Fe2AuGe2 (Pmma)

The starting structure is that of CuCo2Ge2 (Pmma), with Co replaced by Fe, and Cu replaced by Au.

Method
VASP relaxed the atoms and the lattice in PBE, with PBE PAW potentials (Fe_pv, Ge_d, Au), a 520 eV cutoff, Gaussian smearing of 0.1 eV and 5×7×4 k-points along the computed cell's own vectors. The spins are collinear and spin–orbit coupling is left out, so no moment has an orbital part. An atom's moment is the part within a sphere round it, so the atoms' moments needn't add up to the cell's. In a test, such moments on V to Ni lay typically 0.2 to 0.4 μB from measured ordered moments. In a test, a search of spin orders like the one below ended with antiparallel spins for three in four known antiferromagnets, and with parallel ones for seven in eight ferromagnets.

Computing times, on virtual CPUs of a shared server
Method | k-points | Work | Runs | Total CPU time
PBE (VASP) | 5×7×4 | 1 cell of 10 atoms, relaxed | 7 | 4.6 h
A total includes any relaxation, mostly from another method's geometry, and further runs for band edges, spin states, other properties or references, whose cells and meshes can differ.

The PBE formation energy is against the pure elements, each relaxed by the same method, and has no fitted corrections. In a test on known compounds, such values lay typically 0.05 eV per atom from measured enthalpies, and over 0.18 in one case of ten. It doesn't show whether the crystal is stable against other compounds.

Structure
The crystal is orthorhombic, Pmma (No. 51), with a = 5.308 Å, b = 4.096 Å, c = 6.938 Å. These and the sites are of the conventional cell, and the computed one has 10 atoms.

Element | Site | Position | Spin moment in PBE (μB)
Fe | 2f | 3/4, 1/2, 0.1973 | 2.12
Fe | 2d | 0, 1/2, 1/2 | 1.92
Ge | 2e | 1/4, 0, 0.5985 | −0.09
Ge | 2f | 1/4, 1/2, 0.1967 | −0.07
Au | 2a | 0, 0, 0 | 0.00

Results
Property | Method and value
Net spin moment of the 10-atom cell | PBE gives 7.64 μB
Formation energy | PBE gives 0.001 eV/atom
Volume | PBE gives 15.08 Å³ per atom

In PBE the state given has parallel spins, and no gap or one of under 0.1 eV. Its spins started with sizes of 3 μB on Fe. The crystal was first relaxed from a start with parallel spins, and two other patterns of signs were then tried at that geometry. The first state is the one given. The nearest other had antiparallel spins that cancel, and lay 17 meV per atom of Fe above it. An order that wasn't tried may lie lower. The relaxation kept the symmetry of the atoms and their starting spins. Any distortions of under 0.02 Å were then averaged out.